Trigonal Y3O2 from first principles

This crystal was derived from Y3N2 (R-3m) by replacing N by O.

Method
The geometry is from r2SCAN (our DFT code, 500 eV cutoff) under symmetry constraints. Values from PBEsol (our DFT code), the machine-learned potential MACE-MPA-0 and vdW-DF3-opt1 (Quantum ESPRESSO) follow a separate relaxation.

Computing times, on virtual CPUs of a shared AMD EPYC server
Method | k-points | One run
r2SCAN (our DFT code) | 12×12×12 | 50 s on 1 CPU
PBEsol (our DFT code) | 12×12×12 | 31 s on 1 CPU
vdW-DF3-opt1 (Quantum ESPRESSO) | 12×12×12 | not given
r2SCAN+rVV10 (our DFT code) | 12×12×12 | 32 s on 1 CPU
MACE-MPA-0 | n/a | under 1 s on 1 CPU
One run is the wall time to compute the 5-atom cell from scratch, at fixed geometry with those k-points, plus any analysis of its bands, orbitals and charges, which differs between methods.

vdW-DF3-opt1 is a nonlocal van der Waals functional of the third generation, whose exchange and kernel were fitted together to molecular dimers. The density of states is a broadened average over interpolated bands, and can be 20% or more from the value at the Fermi level itself. A review of the runs doubts the density of states, as the average over energy may be far from the value at the Fermi level itself, and can even change the other way.

Structure
The crystal is trigonal (R-3m). Its primitive cell in POSCAR format:
Y3O2
1.0
1.7481 3.0279 0
-1.7481 3.0279 0
0 -2.0186 8.4915
O Y
2 3
Direct
0.3806 0.3806 0.1418
0.6194 0.6194 0.8582
0 0 0
0.2232 0.2232 0.6695
0.7768 0.7768 0.3305

Properties
Formation energy (eV/atom): r2SCAN gives −2.434, PBEsol gives −2.333, MACE-MPA-0 gives −2.341
Volume per atom (Å³): r2SCAN gives 17.98, PBEsol gives 17.31, MACE-MPA-0 gives 17.92, vdW-DF3-opt1 gives 17.40
Bulk modulus (GPa): r2SCAN gives 96, PBEsol gives 103, MACE-MPA-0 gives 86
Density of states at E_F (states/eV per atom): r2SCAN gives 0.72, PBEsol gives 0.86, vdW-DF3-opt1 gives 0.84
Shear modulus (GPa): r2SCAN gives 53, PBEsol gives 52, MACE-MPA-0 gives 50
Debye temperature from elasticity (K): r2SCAN gives 391, PBEsol gives 388, MACE-MPA-0 gives 381
Highest phonon at Γ (cm⁻¹): PBEsol gives 351, MACE-MPA-0 gives 309

It has no band gap in r2SCAN, and the states at the Fermi level are mainly Y d.

Stability
At 0 K, PBEsol finds no imaginary vibration at the zone centre.